Relaxed structures: V6CrRu

In V6CrRu at 5 GPa, every Ru atom was replaced by Mn or Fe. Each began in the structure of V6CrRu, and the atoms and the lattice relaxed at 5 GPa within its symmetry.

V6CrMn (Cmmm), at 5 GPa, relaxed in r2SCAN (VASP) (doubtful):
{"group": "Cmmm", "cell": {"a": 5.827, "b": 8.028, "c": 4.195}, "sites": [["Cr", "2a", 0, 0, 0], ["Mn", "2b", 0, 0.5, 0], ["V", "4e", 0.25, 0.25, 0], ["V", "4h", 0.2481, 0.5, 0.5], ["V", "4j", 0, 0.2486, 0.5]]}

V6CrMn (Cmmm), at 5 GPa, relaxed in PBEsol (GPAW):
{"group": "Cmmm", "cell": {"a": 5.782, "b": 8.184, "c": 4.086}, "sites": [["Cr", "2a", 0, 0, 0], ["Mn", "2b", 0, 0.5, 0], ["V", "4e", 0.25, 0.25, 0], ["V", "4h", 0.2489, 0.5, 0.5], ["V", "4j", 0, 0.2495, 0.5]]}

V6CrFe (Cmmm), at 5 GPa, relaxed in r2SCAN (VASP):
{"group": "Cmmm", "cell": {"a": 5.805, "b": 8.21, "c": 4.088}, "sites": [["Cr", "2a", 0, 0, 0], ["Fe", "2b", 0, 0.5, 0], ["V", "4e", 0.25, 0.25, 0], ["V", "4h", 0.2493, 0, 0.5], ["V", "4j", 0, 0.2495, 0.5]]}

V6CrFe (Cmmm), at 5 GPa, relaxed in PBEsol (GPAW):
{"group": "Cmmm", "cell": {"a": 5.774, "b": 8.176, "c": 4.069}, "sites": [["Cr", "2a", 0, 0, 0], ["Fe", "2b", 0, 0.5, 0], ["V", "4e", 0.25, 0.25, 0], ["V", "4h", 0.2491, 0, 0.5], ["V", "4j", 0, 0.2498, 0.5]]}
